Relaxed structures: Ba2HfTaO6

In Ba2HfTaO6, every Hf atom was replaced by Ti, Zr, Nb or Sn. Each began in the structure of Ba2HfTaO6, and the atoms and the lattice relaxed within its symmetry.

Ba2ZrTaO6 (P4/mmm), relaxed in PBE (VASP):
{"group": "P4/mmm", "cell": {"a": 4.173, "c": 8.357}, "sites": [["Ba", "2g", 0, 0, 0.2488], ["O", "2e", 0, 0.5, 0.5], ["O", "2f", 0, 0.5, 0], ["O", "2h", 0.5, 0.5, 0.2424], ["Ta", "1c", 0.5, 0.5, 0], ["Zr", "1d", 0.5, 0.5, 0.5]]}

Ba2SnTaO6 (P4/mmm), relaxed in PBE (VASP):
{"group": "P4/mmm", "cell": {"a": 4.189, "c": 8.531}, "sites": [["Ba", "2g", 0, 0, 0.2545], ["O", "2e", 0, 0.5, 0.5], ["O", "2f", 0, 0.5, 0], ["O", "2h", 0.5, 0.5, 0.2306], ["Sn", "1d", 0.5, 0.5, 0.5], ["Ta", "1c", 0.5, 0.5, 0]]}

Ba2TiTaO6 (P4/mmm), held on the lattice of Ba2HfTaO6, spin-polarized, relaxed in PBE (VASP):
{"group": "P4/mmm", "cell": {"a": 4.155, "c": 8.32}, "sites": [["Ba", "2g", 0, 0, 0.2648], ["O", "2e", 0, 0.5, 0.5], ["O", "2f", 0, 0.5, 0], ["O", "2h", 0.5, 0.5, 0.2431], ["Ta", "1c", 0.5, 0.5, 0], ["Ti", "1d", 0.5, 0.5, 0.5]]}
